Computed properties of Sc5SeS5 (C2/m)

The starting structure is a calculated one from the Alexandria database (agm006056796).

How was it computed?
Our DFT code relaxed the cell in r2SCAN, with our DFT code's soft PAW datasets, plane waves to 500 eV, Gaussian smearing of 0.1 eV. That geometry also served for the hybrid HSE06 (our DFT code). A copy was also relaxed with PBEsol (our DFT code).

Computing times, on virtual CPUs of a shared AMD EPYC server
Method | k-points | One run
r2SCAN (our DFT code) | 7×7×5 | 90 s on 1 CPU
r2SCAN (GPAW) | 7×7×5 | not given
PBEsol (our DFT code) | 7×7×5 | 63 s on 1 CPU
r2SCAN+SOC (our DFT code) | 7×7×5 | 1.9 min on 2 CPUs
v2-sregTM (VASP) | 7×7×5 | not given
HSE06 (our DFT code) | 7×7×5 | 62 s on 8 CPUs
HISS (our DFT code) | 7×7×5 | 64 s on 8 CPUs
One run is the wall time to compute the 11-atom cell from scratch, at fixed geometry with those k-points, plus any analysis of its bands, orbitals and charges, which differs between methods.

The formation energy's elemental references include the S8 molecule. HSE06 tends to make a metal's bands too wide and its moments too large, so a GGA is often nearer to measurement. The density of states is a broadened average over interpolated bands, and can be 20% or more from the value at the Fermi level itself.

Where are the atoms?
{"space_group": "C2/m (No. 12)", "abc_angstrom": [11.681, 5.249, 7.417], "angles": [90, 108.23, 90], "sites": [["S", "2d", 0, 0.5, 0.5], ["S", "4i", 0.1653, 0, 0.3315], ["S", "4i", 0.8278, 0, 0.1588], ["Sc", "2a", 0, 0, 0], ["Sc", "4i", 0.3313, 0, 0.6526], ["Sc", "4i", 0.3366, 0, 0.1814], ["Se", "2b", 0, 0.5, 0]]}

What does the calculation predict?
Formation energy (eV/atom): r2SCAN gives −2.158, PBEsol gives −1.977
Volume per atom (Å³): r2SCAN gives 19.63, PBEsol gives 18.89
Bulk modulus (GPa): PBEsol gives 87
Density of states within 0.4 eV of E_F (states/eV per atom): r2SCAN gives 0.38, HSE06 gives 0.30, PBEsol gives 0.37
Shear modulus (GPa): PBEsol gives 56
Debye temperature from elasticity (K): PBEsol gives 483

It has no band gap in r2SCAN, and the states at the Fermi level are mainly Sc d. It has none in HSE06 or HISS either.

What is known of its stability?
At 0 K, PBEsol finds no imaginary vibration at the zone centre.